Sc2Zn4AlGa3 (C222)

This crystal was modelled from YZn2Ga2 (I4/mmm) by replacing 25% of the Ga by Al in an ordered pattern, then replacing Y by Sc.

r2SCAN: meta-GGA DFT, gave the structure
HSE06: hybrid DFT, relaxed for itself
PBEsol: plane-wave DFT, relaxed for itself
PET-OMat-S: machine-learned potential, relaxed for itself

Computing times, on virtual CPUs of a shared AMD EPYC server
Method | k-points | One run
r2SCAN | 7×6×7 | 1.9 min on 1 CPU
PBEsol | 7×6×7 | 55 s on 1 CPU
r2SCAN+SOC | 7×6×7 | 2.6 min on 2 CPUs
HSE06 | 7×6×7 | 73 s on 8 CPUs
PET-OMat-S | n/a | under 1 s on 1 CPU
One run is the wall time to compute the 10-atom cell from scratch, at fixed geometry with those k-points, plus any analysis of its bands, orbitals and charges, which differs between methods.

HSE06 tends to make a metal's bands too wide and its moments too large, so a GGA is often nearer to measurement. The density of states is a broadened average over interpolated bands, and can be 20% or more from the value at the Fermi level itself.

data_Sc2Zn4AlGa3
_symmetry_space_group_name_H-M 'C222'
_symmetry_Int_Tables_number 21
_cell_length_a 5.554
_cell_length_b 10.949
_cell_length_c 5.542
_cell_angle_alpha 90
_cell_angle_beta 90
_cell_angle_gamma 90
loop_
_atom_site_label
_atom_site_fract_x
_atom_site_fract_y
_atom_site_fract_z
Zn1 0.2501 0.1445 0.2506
Al1 0 0.5 0
Ga1 0 0 0.5
Ga2 0 0 0
Ga3 0 0.5 0.5
Sc1 0.25 0.75 0.2494

Property | r2SCAN | HSE06 | PBEsol | PET-OMat-S
Formation energy (eV/atom) | −0.326 | −0.290 | −0.304 | −0.266
Volume per atom (Å³) | 16.85 | 17.24 | 16.61 | 17.50
Bulk modulus (GPa) | n/a | n/a | 90 | 78
Density of states at E_F (states/eV per atom) | 0.23 | 0.19 | 0.25 | n/a
Shear modulus (GPa) | n/a | n/a | 46 | 32
Debye temperature from elasticity (K) | n/a | n/a | 365 | 306
Highest phonon at Γ (cm⁻¹) | 321 | n/a | 325 | 308

It has no band gap in r2SCAN. It has none in HSE06 either.

At 0 K, r2SCAN finds no imaginary vibration at the zone centre.